Computed properties of MnCdB4H16 (Cmm2)

MnCdB4H16 was built from MgB2H8 (P42nm) by replacing 50% of the Mg by Cd in an ordered pattern, then replacing Mg by Mn.

VASP relaxed the cell in PBEsol, with PBE PAW potentials (H, B, Mn_pv, Cd), a 520 eV cutoff, Gaussian smearing of 0.1 eV. That geometry also served for the hybrid HSE06 (Quantum ESPRESSO). A copy was also relaxed with the machine-learned potential PET-OMat-S.

Computing times, on virtual CPUs of a shared Intel Xeon server
Method | k-points | One run
PBEsol (VASP) | 6×6×6 | not given
HSE06 (Quantum ESPRESSO) | 3×3×3 | 14 min on 16 CPUs
PET-OMat-S | n/a | under 1 s on 1 CPU
One run is the wall time to compute the 22-atom cell from scratch, at fixed geometry with those k-points, plus any analysis of its bands, orbitals and charges, which differs between methods.

The formation energy's elemental references include antiferromagnetic fcc Mn. The spins were started parallel, and another order may lie lower.

Method | Band gap (eV) | Formation energy (eV/atom) | Spin moment per atom (μB) | Volume per atom (Å³)
PBEsol | 2.00 | −0.002 | 0.23 | 8.54
HSE06 | 4.42 | n/a | 0.23 | n/a
PET-OMat-S | n/a | −0.027 | n/a | 9.33

In PBEsol the valence edge is mainly Mn d, H s and B p; the conduction edge is mainly Mn d.

At 0 K, PET-OMat-S finds it unstable, with imaginary vibration at the zone centre (down to 137i cm⁻¹).

data_MnCdB4H16
_symmetry_space_group_name_H-M 'Cmm2'
_symmetry_Int_Tables_number 35
_cell_length_a 8.131
_cell_length_b 8.22
_cell_length_c 5.622
_cell_angle_alpha 90
_cell_angle_beta 90
_cell_angle_gamma 90
loop_
_atom_site_label
_atom_site_fract_x
_atom_site_fract_y
_atom_site_fract_z
H1 0.1287 0.1694 0.1718
H2 0.3165 0.1303 0.692
H3 0 0.3695 0.1812
H4 0.1164 0 0.689
H5 0 0.2029 0.4682
H6 0.2757 0 0.9806
B1 0 0.2269 0.2548
B2 0.259 0 0.7649
Cd1 0 0.5 0.4984
Mn1 0 0 0.9996